Crystal record: Fe4PbSi3 (R3)

This crystal was built from Ru4GeSi3 (R3; itself made from RuSi by substitution) by replacing Ru by Fe, then replacing Ge by Pb.

Method
LDA: plane-wave DFT (VASP), gave the structure
MACE-MPA-0: machine-learned potential, relaxed for itself
revTPSS: meta-GGA DFT (VASP), at the LDA geometry
PBEsol: plane-wave DFT (GPAW), at the LDA geometry

Computing times, on virtual CPUs of a shared server
Method | k-points | One run
LDA (VASP) | 8×8×8 | not given
PBEsol (GPAW) | 8×8×8 | 2.8 min on 4 CPUs
revTPSS (VASP) | 8×8×8 | not given
MACE-MPA-0 | n/a | under 1 s on 1 CPU
One run is the wall time to compute the 8-atom cell from scratch, at fixed geometry with those k-points, plus any analysis of its bands, orbitals and charges, which differs between methods.

The density of states is a broadened average over interpolated bands, and can be 20% or more from the value at the Fermi level itself. The spins were started parallel, and another order may lie lower.

Structure
The crystal is trigonal, R3 (No. 146, hexagonal axes), with a = 6.432 Å, c = 8.217 Å. Its sites are Si 9b (0.1214, 0.4068, 0.054); Pb 3a (0, 0, 0.848); Fe 3a (0, 0, 0.155), 9b (0.3270, 0.4136, 0.279).

Stability
At 0 K, MACE-MPA-0 finds no imaginary vibration in a supercell of 64 atoms.

Properties
Property | Method and value
Formation energy (eV/atom) | LDA gives −0.183, MACE-MPA-0 gives −0.010
Spin moment per atom (μB) | LDA gives 0.46, revTPSS gives 0.52, PBEsol gives 0.50
Volume per atom (Å³) | LDA gives 12.27, MACE-MPA-0 gives 13.18
Bulk modulus (GPa) | MACE-MPA-0 gives 141
Density of states at E_F (states/eV per atom) | LDA gives 1.04, revTPSS gives 0.74, PBEsol gives 0.88

It has no band gap in LDA, and the states at the Fermi level are mainly Fe d. LDA in the program GPAW has no result, as it didn't converge within the allowed steps.